LiCoMnF6 (P321)

The starting structure is that of LiMn2F6 (P321), with the Mn on one of its sites replaced by Co.

VASP relaxed the atoms and the lattice in PBE+U, with PBE PAW potentials (Li_sv, F, Mn_pv, Co), a 520 eV cutoff, Gaussian smearing of 0.05 eV, U = 3.9 eV on Mn d, U = 3.32 eV on Co d and 3×3×5 k-points along the computed cell's own vectors. r2SCAN was run once at that geometry, with no U, from the same starting spins. The spins are collinear and spin–orbit coupling is left out, so no moment has an orbital part. An atom's moment is the part within a sphere round it, so the atoms' moments needn't add up to the cell's. In a test, such moments on V to Ni lay typically 0.2 to 0.4 μB from measured ordered moments. In a test, a search of spin orders like the one below ended with antiparallel spins for three in four known antiferromagnets, and with parallel ones for seven in eight ferromagnets.

Computing times, on virtual CPUs of a shared Intel Xeon server
Method | k-points | Work | Runs | Total CPU time
PBE+U (VASP) | 3×3×5 | 1 cell of 27 atoms, relaxed | 11 | 16 h
r2SCAN (VASP) | 3×3×5 | 1 cell of 27 atoms, fixed geometry | 1 | 2.3 h
A total includes any relaxation, mostly from another method's geometry, and further runs for band edges, spin states, other properties or references, whose cells and meshes can differ.

The PBE+U formation energy is against the pure elements, each relaxed by the same method but with no U on Mn or Co. It includes the fitted corrections of Wang et al. (2021) that the Materials Project uses: −0.462 eV for each F, −1.668 eV for each Mn and −1.638 eV for each Co. In a test on known compounds, such values lay typically 0.05 eV per atom from measured enthalpies, and over 0.18 in one case of ten. It doesn't show whether the crystal is stable against other compounds.

The crystal is trigonal (P321). Its 27-atom cell in fractional coordinates:
a, b, c = 8.747, 8.747, 4.604 Å; α, β, γ = 90°, 90°, 120°
Li 0.3333 0.6667 0.5449
Li 0 0 0
Li 0.6667 0.3333 0.4551
F 0.1112 0.8859 0.767
F 0.2274 0.7898 0.287
F 0.1069 0.5462 0.7465
F 0.4393 0.8931 0.7465
F 0.1141 0.2253 0.767
F 0.2102 0.4376 0.287
F 0.5624 0.7726 0.287
F 0.2253 0.1141 0.233
F 0.4538 0.5607 0.7465
F 0.4376 0.2102 0.713
F 0.7747 0.8888 0.767
F 0.5607 0.4538 0.2535
F 0.5462 0.1069 0.2535
F 0.8888 0.7747 0.233
F 0.7726 0.5624 0.713
F 0.7898 0.2274 0.713
F 0.8931 0.4393 0.2535
F 0.8859 0.1112 0.233
Mn 0 0.321 0.5
Mn 0.321 0 0.5
Mn 0.679 0.679 0.5
Co 0 0.6572 0
Co 0.3428 0.3428 0
Co 0.6572 0 0

Spin moments in μB, in the same order of atoms:
PBE+U: 0.00 0.00 0.00 0.00 −0.03 −0.01 −0.01 0.00 −0.03 −0.03 0.00 −0.01 −0.03 0.00 −0.01 −0.01 0.00 −0.03 −0.03 −0.01 0.00 3.83 3.83 3.83 −2.80 −2.80 −2.80
r2SCAN: 0.00 0.00 0.00 −0.01 −0.02 −0.02 −0.02 −0.01 −0.02 −0.02 −0.01 −0.02 −0.02 −0.01 −0.02 −0.02 −0.01 −0.02 −0.02 −0.02 −0.01 3.81 3.81 3.81 −2.80 −2.80 −2.80

Net spin moment of the 27-atom cell: PBE+U gives 3.00 μB, r2SCAN gives 3.00 μB
Formation energy: PBE+U gives −2.728 eV/atom
Volume: PBE+U gives 11.30 Å³ per atom

In PBE+U the state given has antiparallel spins that don't cancel, and a gap at the computed k-points. Its spins started with sizes of 5 μB on Mn and 4 μB on Co. The crystal was first relaxed from a start with parallel spins, and two other patterns of signs were then tried at that geometry. The lower lay 21 meV per atom of Co or Mn below the first state, so it was relaxed in its turn and is the one given. The first had parallel spins, with a net moment of 21.00 μB for this cell. An order that wasn't tried may lie lower. The same was done from low starting moments on Co, which ended 129 meV per atom higher, with up to 0.9 μB on Co. The relaxation kept the symmetry of the atoms and their starting spins. Any distortions of under 0.02 Å were then averaged out.